Relaxed structures: SrCa3S4

In SrCa3S4, every Ca atom was replaced by Mg, Zn or Cd. Each began in the structure of SrCa3S4, and the atoms and the lattice relaxed within its symmetry.

SrMg3S4 (P4/mmm), unstable to distortion according to a learned potential, relaxed in LDA (GPAW):
{"group": "P4/mmm", "cell": {"a": 3.851, "c": 10.558}, "sites": [["Mg", "1b", 0, 0, 0.5], ["Mg", "2h", 0.5, 0.5, 0.2617], ["S", "1c", 0.5, 0.5, 0], ["S", "1d", 0.5, 0.5, 0.5], ["S", "2g", 0, 0, 0.2675], ["Sr", "1a", 0, 0, 0]]}

SrMg3S4 (P4/mmm), unstable to distortion according to a learned potential, relaxed in r2SCAN+D3(BJ) (our DFT code):
{"group": "P4/mmm", "cell": {"a": 3.891, "c": 10.671}, "sites": [["Mg", "1b", 0, 0, 0.5], ["Mg", "2h", 0.5, 0.5, 0.2631], ["S", "1c", 0.5, 0.5, 0], ["S", "1d", 0.5, 0.5, 0.5], ["S", "2g", 0, 0, 0.268], ["Sr", "1a", 0, 0, 0]]}

SrZn3S4 (P4/mmm), unstable to distortion according to a learned potential, relaxed in PBEsol (VASP):
{"group": "P4/mmm", "cell": {"a": 3.877, "c": 10.152}, "sites": [["S", "1c", 0.5, 0.5, 0], ["S", "1d", 0.5, 0.5, 0.5], ["S", "2g", 0, 0, 0.2754], ["Sr", "1a", 0, 0, 0], ["Zn", "1b", 0, 0, 0.5], ["Zn", "2h", 0.5, 0.5, 0.2636]]}

SrZn3S4 (P4/mmm), unstable to distortion according to a learned potential, relaxed in LDA (GPAW):
{"group": "P4/mmm", "cell": {"a": 3.837, "c": 10.018}, "sites": [["S", "1c", 0.5, 0.5, 0], ["S", "1d", 0.5, 0.5, 0.5], ["S", "2g", 0, 0, 0.2756], ["Sr", "1a", 0, 0, 0], ["Zn", "1b", 0, 0, 0.5], ["Zn", "2h", 0.5, 0.5, 0.2627]]}

SrZn3S4 (P4/mmm), unstable to distortion according to a learned potential, relaxed in r2SCAN+D3(BJ) (our DFT code):
{"group": "P4/mmm", "cell": {"a": 3.894, "c": 10.174}, "sites": [["S", "1c", 0.5, 0.5, 0], ["S", "1d", 0.5, 0.5, 0.5], ["S", "2g", 0, 0, 0.2755], ["Sr", "1a", 0, 0, 0], ["Zn", "1b", 0, 0, 0.5], ["Zn", "2h", 0.5, 0.5, 0.2654]]}

SrCd3S4 (P4/mmm), unstable to distortion according to a learned potential, relaxed in PBEsol (VASP):
{"group": "P4/mmm", "cell": {"a": 3.973, "c": 10.926}, "sites": [["Cd", "1b", 0, 0, 0.5], ["Cd", "2h", 0.5, 0.5, 0.2565], ["S", "1c", 0.5, 0.5, 0], ["S", "1d", 0.5, 0.5, 0.5], ["S", "2g", 0, 0, 0.2644], ["Sr", "1a", 0, 0, 0]]}

SrCd3S4 (P4/mmm), unstable to distortion according to a learned potential, relaxed in LDA (GPAW):
{"group": "P4/mmm", "cell": {"a": 3.926, "c": 10.776}, "sites": [["Cd", "1b", 0, 0, 0.5], ["Cd", "2h", 0.5, 0.5, 0.2561], ["S", "1c", 0.5, 0.5, 0], ["S", "1d", 0.5, 0.5, 0.5], ["S", "2g", 0, 0, 0.2649], ["Sr", "1a", 0, 0, 0]]}

SrCd3S4 (P4/mmm), unstable to distortion according to a learned potential, relaxed in r2SCAN+D3(BJ) (our DFT code):
{"group": "P4/mmm", "cell": {"a": 3.989, "c": 10.966}, "sites": [["Cd", "1b", 0, 0, 0.5], ["Cd", "2h", 0.5, 0.5, 0.2577], ["S", "1c", 0.5, 0.5, 0], ["S", "1d", 0.5, 0.5, 0.5], ["S", "2g", 0, 0, 0.264], ["Sr", "1a", 0, 0, 0]]}

SrCd3S4 (P4/mmm), held on the lattice of SrCa3S4, relaxed in r2SCAN (our DFT code):
{"group": "P4/mmm", "cell": {"a": 4.1, "c": 11.564}, "sites": [["Cd", "1b", 0, 0, 0.5], ["Cd", "2h", 0.5, 0.5, 0.2651], ["S", "1c", 0.5, 0.5, 0], ["S", "1d", 0.5, 0.5, 0.5], ["S", "2g", 0, 0, 0.2677], ["Sr", "1a", 0, 0, 0]]}

SrCd3S4 (P4/mmm), held on the lattice of SrCa3S4, relaxed in PBEsol (VASP):
{"group": "P4/mmm", "cell": {"a": 4.059, "c": 11.445}, "sites": [["Cd", "1b", 0, 0, 0.5], ["Cd", "2h", 0.5, 0.5, 0.2624], ["S", "1c", 0.5, 0.5, 0], ["S", "1d", 0.5, 0.5, 0.5], ["S", "2g", 0, 0, 0.2675], ["Sr", "1a", 0, 0, 0]]}

SrCd3S4 (P4/mmm), held on the lattice of SrCa3S4, relaxed in LDA (GPAW):
{"group": "P4/mmm", "cell": {"a": 4.013, "c": 11.317}, "sites": [["Cd", "1b", 0, 0, 0.5], ["Cd", "2h", 0.5, 0.5, 0.2621], ["S", "1c", 0.5, 0.5, 0], ["S", "1d", 0.5, 0.5, 0.5], ["S", "2g", 0, 0, 0.2681], ["Sr", "1a", 0, 0, 0]]}

SrCd3S4 (P4/mmm), held on the lattice of SrCa3S4, relaxed in r2SCAN+D3(BJ) (our DFT code):
{"group": "P4/mmm", "cell": {"a": 4.076, "c": 11.495}, "sites": [["Cd", "1b", 0, 0, 0.5], ["Cd", "2h", 0.5, 0.5, 0.2638], ["S", "1c", 0.5, 0.5, 0], ["S", "1d", 0.5, 0.5, 0.5], ["S", "2g", 0, 0, 0.267], ["Sr", "1a", 0, 0, 0]]}
